Relaxed structures: AlTaO4

Shear strain was applied to AlTaO4 between [001] and [010]. The strain is the decrease of the right angle between them, in hundredths of a radian. Indices refer to the conventional cell of the ordered crystal (Cmc21). Only the atoms relaxed in the strained cells.

AlTaO4 (Cmc21), +2.25% shear strain between [001] and [010], relaxed in r2SCAN:
{"group": "Cm", "cell": {"a": 16.002, "b": 3.602, "c": 4.939, "beta": 91.29}, "sites": [["Al", "2a", 0.2418, 0, 0.4989], ["Al", "2a", 0.2577, 0.5, 0], ["O", "2a", 0.0116, 0.5, 0.4036], ["O", "2a", 0.1267, 0, 0.6159], ["O", "2a", 0.1485, 0.5, 0.0654], ["O", "2a", 0.2366, 0.5, 0.6276], ["O", "2a", 0.2635, 0, 0.1244], ["O", "2a", 0.3531, 0, 0.5557], ["O", "2a", 0.3731, 0.5, 0.1064], ["O", "2a", 0.4885, 0, 0.9042], ["Ta", "2a", 0.0878, 0.5, 0.7357], ["Ta", "2a", 0.411, 0, 0.2291]]}

AlTaO4 (Cmc21), +2.25% shear strain between [001] and [010], relaxed in PBEsol:
{"group": "Cm", "cell": {"a": 15.936, "b": 3.618, "c": 4.933, "beta": 91.29}, "sites": [["Al", "2a", 0.2409, 0, 0.4954], ["Al", "2a", 0.2586, 0.5, 0.9967], ["O", "2a", 0.0118, 0.5, 0.4064], ["O", "2a", 0.1261, 0, 0.6179], ["O", "2a", 0.1489, 0.5, 0.0687], ["O", "2a", 0.2353, 0.5, 0.6235], ["O", "2a", 0.2646, 0, 0.1199], ["O", "2a", 0.3527, 0, 0.5581], ["O", "2a", 0.3738, 0.5, 0.1079], ["O", "2a", 0.4884, 0, 0.907], ["Ta", "2a", 0.0883, 0.5, 0.7361], ["Ta", "2a", 0.4107, 0, 0.2291]]}

AlTaO4 (Cmc21), +4.5% shear strain between [001] and [010], relaxed in r2SCAN:
{"group": "Cm", "cell": {"a": 16.005, "b": 3.602, "c": 4.94, "beta": 92.58}, "sites": [["Al", "2a", 0.2414, 0, 0.4973], ["Al", "2a", 0.2577, 0.5, 0.9994], ["O", "2a", 0.0117, 0.5, 0.4037], ["O", "2a", 0.1264, 0, 0.6213], ["O", "2a", 0.1496, 0.5, 0.0708], ["O", "2a", 0.2365, 0.5, 0.6279], ["O", "2a", 0.2637, 0, 0.1214], ["O", "2a", 0.3536, 0, 0.5514], ["O", "2a", 0.3732, 0.5, 0.1023], ["O", "2a", 0.4885, 0, 0.9051], ["Ta", "2a", 0.0872, 0.5, 0.7397], ["Ta", "2a", 0.4104, 0, 0.2267]]}

AlTaO4 (Cmc21), +4.5% shear strain between [001] and [010], relaxed in PBEsol:
{"group": "Cm", "cell": {"a": 15.939, "b": 3.618, "c": 4.934, "beta": 92.58}, "sites": [["Al", "2a", 0.2403, 0, 0.4936], ["Al", "2a", 0.2585, 0.5, 0.9962], ["O", "2a", 0.0119, 0.5, 0.4066], ["O", "2a", 0.1259, 0, 0.6235], ["O", "2a", 0.1501, 0.5, 0.0746], ["O", "2a", 0.2351, 0.5, 0.6239], ["O", "2a", 0.2647, 0, 0.1167], ["O", "2a", 0.3531, 0, 0.5533], ["O", "2a", 0.374, 0.5, 0.1035], ["O", "2a", 0.4885, 0, 0.9078], ["Ta", "2a", 0.0877, 0.5, 0.7405], ["Ta", "2a", 0.4101, 0, 0.2265]]}

AlTaO4 (Cmc21), +6.75% shear strain between [001] and [010], relaxed in r2SCAN:
{"group": "Cm", "cell": {"a": 16.01, "b": 3.602, "c": 4.942, "beta": 93.87}, "sites": [["Al", "2a", 0.2408, 0, 0.4948], ["Al", "2a", 0.2579, 0.5, 0.998], ["O", "2a", 0.0118, 0.5, 0.4043], ["O", "2a", 0.126, 0, 0.6272], ["O", "2a", 0.151, 0.5, 0.0767], ["O", "2a", 0.2362, 0.5, 0.6272], ["O", "2a", 0.264, 0, 0.1171], ["O", "2a", 0.3539, 0, 0.5474], ["O", "2a", 0.3734, 0.5, 0.0985], ["O", "2a", 0.4886, 0, 0.9064], ["Ta", "2a", 0.0866, 0.5, 0.7444], ["Ta", "2a", 0.4098, 0, 0.2248]]}

AlTaO4 (Cmc21), +6.75% shear strain between [001] and [010], relaxed in PBEsol:
{"group": "Cm", "cell": {"a": 15.944, "b": 3.618, "c": 4.935, "beta": 93.87}, "sites": [["Al", "2a", 0.2396, 0, 0.491], ["Al", "2a", 0.2586, 0.5, 0.9951], ["O", "2a", 0.012, 0.5, 0.4072], ["O", "2a", 0.1255, 0, 0.6296], ["O", "2a", 0.1515, 0.5, 0.0809], ["O", "2a", 0.2347, 0.5, 0.6236], ["O", "2a", 0.2649, 0, 0.1123], ["O", "2a", 0.3534, 0, 0.5489], ["O", "2a", 0.3743, 0.5, 0.0995], ["O", "2a", 0.4886, 0, 0.9091], ["Ta", "2a", 0.0872, 0.5, 0.7453], ["Ta", "2a", 0.4096, 0, 0.2243]]}
